Crystal record: Sb2Se2S (Pnma)

Sb2Se2S was built from Sb2Se3 (Pnma) by replacing 33.3% of the Se by S in an ordered pattern.

We optimised the atoms and lattice with plane-wave PBE+D3(BJ) in VASP, keeping the symmetry. We then ran the hybrid PBE0 (VASP) on the result.

Computing times, on virtual CPUs of a shared server
Method | k-points | One run
PBE+D3(BJ) (VASP) | 2×5×2 | 4.5 min on 1 CPU
PBE0 (VASP) | 1×3×1 | 1.9 min on 4 CPUs
One run is the wall time to compute the 20-atom cell from scratch, at fixed geometry with those k-points, plus any analysis of its bands, orbitals and charges, which differs between methods.

The PBE0 k-mesh misses a band edge, which was reached by a step of 0.11 eV along the PBE+D3(BJ) bands. The formation energy's elemental references include the S8 molecule.

The crystal is orthorhombic (Pnma). Its primitive cell in POSCAR format:
Sb2Se2S
1.0
11.5523 0 0
0 3.9438 0
0 0 11.2134
Se S Sb
8 4 8
Direct
0.9395 0.75 0.1324
0.0605 0.25 0.8676
0.5605 0.25 0.6324
0.4395 0.75 0.3676
0.6323 0.75 0.0529
0.3677 0.25 0.9471
0.8677 0.25 0.5529
0.1323 0.75 0.4471
0.2066 0.25 0.1961
0.7934 0.75 0.8039
0.2934 0.75 0.6961
0.7066 0.25 0.3039
0.1518 0.75 0.0446
0.8482 0.25 0.9554
0.3482 0.25 0.5446
0.6518 0.75 0.4554
0.022 0.25 0.3271
0.978 0.75 0.6729
0.478 0.75 0.8271
0.522 0.25 0.1729

At 0 K, the machine-learned potential MACE-MPA-0+D3(BJ) finds no imaginary vibration in a supercell of 80 atoms. Its PBE+D3(BJ) energy of mixing from Sb2Se3 and Sb2S3 in the Pnma structure is +8 meV/atom.

Property | PBE+D3(BJ) | PBE0
Band gap (eV) | 0.89 | 2.06
Formation energy (eV/atom) | −0.299 | n/a
Volume per atom (Å³) | 25.54 | n/a

In PBE+D3(BJ) the gap is indirect; the valence edge is mainly Se p and Sb s.

The measured band gap is 1.25 eV (Deng et al., 2009), while PBE0 gives 2.06 eV.